Relaxed structures: Cu2InAl3

One point defect at a time was put into Cu2InAl3: In-on-Al antisite (7-fold site); Cu-on-Al antisite (15-fold site); In-on-Cu antisite. The perfect cell has 36 atoms. Its lattice was held, and the atoms relaxed.

Cu2InAl3 (Fmm2), relaxed in PBE (VASP):
{"group": "Fmm2", "cell": {"a": 5.037, "b": 8.874, "c": 8.753}, "sites": [["Al", "4a", 0, 0, 0.3285], ["Al", "8c", 0, 0.1607, 0.0029], ["Cu", "8b", 0.25, 0.25, 0.2588], ["In", "4a", 0, 0, 0.648]]}

A neutral In-on-Al antisite (7-fold site) in Cu2InAl3 (Fmm2), 36-atom cell, relaxed in PBE (VASP):
36
Lattice="0 0 -8.7526 7.5556 -4.4369 0 -7.5556 -4.4369 0" pbc="T T T"
Al -5.037 -4.454 -7.293
Al 0 -4.429 -7.248
Al 5.037 -4.429 -7.248
Cu 1.242 -6.641 -6.708
Cu 3.795 -6.641 -6.708
Cu -1.259 -6.656 -6.641
Cu -1.26 -2.219 -6.641
Cu 1.258 -2.225 -6.646
Cu 3.779 -2.225 -6.646
In 2.519 -4.46 -5.68
In -2.512 -4.442 -5.697
In -0.007 -0.005 -5.697
Al -0.057 -5.809 -4.392
Al 5.094 -5.809 -4.392
In -5.037 -3.093 -4.389
Al -0.02 -3.006 -4.4
Al 5.057 -3.006 -4.4
Al 2.519 -1.613 -4.414
Al -2.491 -4.433 -2.868
Al 2.519 -4.424 -2.865
Al 7.528 -4.433 -2.868
Cu -3.773 -6.646 -2.259
Cu -1.261 -6.647 -2.259
Cu -1.258 -2.21 -2.259
Cu 1.255 -2.209 -2.259
Cu 1.236 -6.624 -2.192
Cu 3.801 -6.624 -2.192
In -5.037 -4.435 -1.301
In 0 -4.418 -1.282
In 5.037 -4.418 -1.282
Al -0.017 -7.462 -0.029
Al -2.517 -5.86 -0.023
Al 2.519 -5.838 -0.031
Al -2.502 -3.025 -0.029
Al 2.519 -2.998 -0.028
Al -0.001 -1.423 -0.023

A neutral Cu-on-Al antisite (15-fold site) in Cu2InAl3 (Fmm2), 36-atom cell, relaxed in PBE (VASP):
{"group": "Cmm2", "cell": {"a": 8.874, "b": 15.111, "c": 8.753}, "sites": [["Al", "2b", 0, 0.5, 0.1767], ["Al", "4d", 0.1601, 0.5, 0.4962], ["Al", "4d", 0.161, 0, 0.9924], ["Al", "4e", 0, 0.1638, 0.1666], ["Al", "4e", 0, 0.3343, 0.666], ["Al", "8f", 0.1607, 0.3324, 0.9957], ["Al", "8f", 0.1617, 0.1672, 0.4958], ["Cu", "2a", 0, 0, 0.7197], ["Cu", "4c", 0.25, 0.25, 0.2392], ["Cu", "4c", 0.25, 0.25, 0.7389], ["Cu", "8f", 0.2456, 0.4164, 0.7391], ["Cu", "8f", 0.2459, 0.0827, 0.2399], ["In", "2a", 0, 0, 0.3867], ["In", "2b", 0, 0.5, 0.8565], ["In", "4e", 0, 0.1666, 0.8438], ["In", "4e", 0, 0.3324, 0.3462]]}

A neutral In-on-Cu antisite in Cu2InAl3 (Fmm2), 36-atom cell, relaxed in PBE (VASP):
36
Lattice="0 0 -8.7526 7.5556 -4.4369 0 -7.5556 -4.4369 0" pbc="T T T"
Al -4.918 -4.607 -7.287
Al 5.037 -4.437 -7.336
Al -0.119 -4.267 -7.287
In 1.259 -6.655 -6.75
Cu -1.307 -6.665 -6.648
Cu 3.803 -2.256 -6.634
Cu -3.73 -2.209 -6.648
Cu -1.284 -2.181 -6.634
Cu 1.259 -2.218 -6.613
In -2.519 -4.437 -5.64
In 2.592 -4.353 -5.582
In -0.073 -0.084 -5.582
Al -5.037 -5.851 -4.396
Al 5.017 -5.871 -4.392
Al 0 -3.023 -4.396
Al 5.057 -3.003 -4.392
Al -0.066 -5.788 -4.29
Al -4.971 -3.086 -4.29
Al -2.519 -4.437 -2.851
Al -7.529 -4.437 -2.842
Al 2.492 -4.437 -2.842
Cu -3.804 -6.636 -2.269
Cu -1.294 -6.635 -2.262
Cu -3.743 -2.239 -2.262
Cu -1.233 -2.238 -2.269
Cu 1.259 -2.218 -2.259
Cu 1.259 -6.655 -2.248
In 5.037 -4.437 -1.407
In 0.022 -4.46 -1.271
In -5.059 -4.414 -1.271
Al -0.207 -7.584 -0.169
Al 2.726 -5.727 -0.169
Al -2.543 -5.844 -0.033
Al -2.494 -3.03 -0.033
Al 2.516 -2.978 -0.019
Al 0.002 -1.459 -0.019
